Crystal record: MnCo5 (P-62m)

The starting structure is a calculated one from the Alexandria database (agm003196860).

How was it computed?
Our DFT code relaxed the cell in PBEsol, with our DFT code's soft PAW datasets, plane waves to 420 eV, Gaussian smearing of 0.1 eV. A copy was also relaxed with the hybrid HSE06 (our DFT code), the machine-learned potential PET-OMat-S and r2SCAN (our DFT code).

Computing times, on virtual CPUs of a shared AMD EPYC server
Method | k-points | One run
PBEsol (our DFT code) | 11×11×10 | 94 s on 1 CPU
r2SCAN (our DFT code) | 11×11×10 | 65 s on 1 CPU
HSE06 (our DFT code) | 9×9×8 | 90 s on 12 CPUs
RPA@PBEsol (VASP) | n/a | not given
PET-OMat-S | n/a | under 1 s on 1 CPU
PBEsol+DMFT (w2dynamics) | 16×18×18 | not given
One run is the wall time to compute the 6-atom cell from scratch, at fixed geometry with those k-points, plus any analysis of its bands, orbitals and charges, which differs between methods. The RPA's time for a cell covers about twenty starts of its program, on the primitive cell and several k-meshes, which count as one run. DMFT's k-points and times are for primitive cells, which can have fewer atoms, and one run covers its bands and all the iterations of its loop.

The formation energy's elemental references include antiferromagnetic fcc Mn. HSE06 tends to make a metal's bands too wide and its moments too large, so a GGA is often nearer to measurement. The density of states is a broadened average over interpolated bands, and can be 20% or more from the value at the Fermi level itself. Bulk MnCo5 was computed with parallel spins. At its relaxed geometry under PBEsol, the lower of two antiparallel starts ends about 30 meV per magnetic atom higher, and no other order was tried. A review of the runs doubts the spin moment per atom from LDA (VWN) (FLEUR), as the run may have ended in a false, metastable or unconverged electronic or spin state.

What does the calculation predict?
Property | Method and value
Formation energy (eV/atom) | PET-OMat-S gives 0.039
Spin moment per atom (μB) | HSE06 gives 2.34, r2SCAN gives 2.09
Volume per atom (Å³) | PET-OMat-S gives 10.78
Bulk modulus (GPa) | PET-OMat-S gives 95
Density of states at E_F (states/eV per atom) | HSE06 gives 0.29, r2SCAN gives 0.79

All-electron LDA (VWN) in the program FLEUR disagrees on the density of states at E_F, giving 1.77 states/eV per atom. The force field MEAM disagrees on the bulk modulus, giving 191 GPa. Dynamical mean-field theory (PBEsol+DMFT in w2dynamics; U = 7.3 eV and J = 0.88 eV on Co d; U = 6 eV and J = 0.76 eV on Mn d) describes the paramagnet at 600 K. Such results depend on U and J. The paramagnet is a Fermi liquid. It has a mass enhancement of 1.8 and unscreened d moments of up to 1.0 μB.

What is known of its stability?
At 0 K, PBEsol finds no imaginary vibration at the zone centre, though r2SCAN finds it unstable against strain. In PBEsol it is unstable against its elements. The RPA's numerical error is about 5 meV per atom in a crystal with a clear gap and 15 in one without (40 in a magnetic metal), or at times three times that, so it doesn't resolve smaller differences. Its formation energies count from magnetic elements whose own energies can be 0.1 to 0.2 eV per atom off. In RPA@PBEsol (VASP), at the PBEsol geometry and so with some strain energy, this crystal's formation energy from the elements is 0.107 eV/atom.

Where are the atoms?
{"space_group": "P-62m (No. 189)", "abc_angstrom": [4.251, 4.251, 3.914], "angles": [90, 90, 120], "sites": [["Mn", "1a", 0, 0, 0], ["Co", "2c", 0.3333, 0.6667, 0], ["Co", "3g", 0, 0.3364, 0.5]]}